SrCu2SiSe4 (I222)

SrCu2SiSe4 was modelled from BaCu2SiTe4 (I222) by replacing Ba by Sr, then replacing Te by Se.

How was it computed?
We optimised the atoms and lattice with plane-wave r2SCAN in VASP, keeping the symmetry. We then ran G0W0@HSE06 (VASP) on the result. For comparison we relaxed it with PBEsol (VASP).

Computing times, on virtual CPUs of a shared Intel Xeon server
Method | k-points | One run
r2SCAN (VASP) | 5×5×5 | not given
PBEsol (VASP) | 5×5×5 | not given
MS2 (GPAW) | 5×5×5 | 4.6 min on 6 CPUs
HSE06 (VASP) | 3×3×3 | not given
MN12-SX (VASP) | 3×3×3 | not given
G0W0@HSE06 (VASP) | 2×2×2 | not given
evGW@r2SCAN (VASP) | 2×2×2 | not given
One run is the wall time to compute the 8-atom cell from scratch, at fixed geometry with those k-points, plus any analysis of its bands, orbitals and charges, which differs between methods.

A machine-learned potential finds that this structure, once disturbed, distorts and gains at least 7 meV per atom. The G0W0@HSE06 gap is rough, as its basis and k-mesh aren't fully converged. Optical values are for the mean permittivity over polarisations, from direct transitions, broadened by 0.1 eV or more, and lack excitons, local fields and phonons. They have a k-mesh of their own (8×8×8), which can leave them a few per cent off. For G0W0@HSE06 they come from the transitions of r2SCAN, all moved by the difference between the direct gaps, which can jump by a few tenths of an eV where that gap changes its k-point or its bands. The onset of absorption is not the band gap. In tests on known crystals, it was typically 23% too low in PBEsol and 8% too low in r2SCAN.

Where are the atoms?
The crystal is orthorhombic (I222). Its primitive cell in extended XYZ format, in Å:
8
Lattice="-3.2522 3.6119 4.0127 3.2522 -3.6119 4.0127 3.2522 3.6119 -4.0127" pbc="T T T"
Si 0 0 4.013
Cu 0 3.612 1.312
Cu 3.252 0 2.7
Se 1.328 1.314 5.333
Se 1.924 2.298 1.32
Se 1.328 -1.314 2.693
Se 1.924 4.926 -1.32
Sr 0 0 0

What does the calculation predict?
Band gap (eV): r2SCAN gives 0.66, G0W0@HSE06 gives 1.43, PBEsol gives 0.10
Formation energy (eV/atom): r2SCAN gives −0.846, PBEsol gives −0.703
Volume per atom (Å³): r2SCAN gives 23.57, PBEsol gives 22.47
Onset of strong absorption (10 per μm), in eV: r2SCAN gives 2.47, G0W0@HSE06 gives 3.17, PBEsol gives 1.99

In r2SCAN the gap is direct; the valence edge is mainly Cu d and Se p. evGW@r2SCAN tends to overestimate gaps. The self-consistent evGW@r2SCAN in the program VASP gives a band gap of 1.35 eV.

What is known of its stability?
At 0 K, the machine-learned potential MACE-MPA-0 finds a vibration that is very soft or unstable.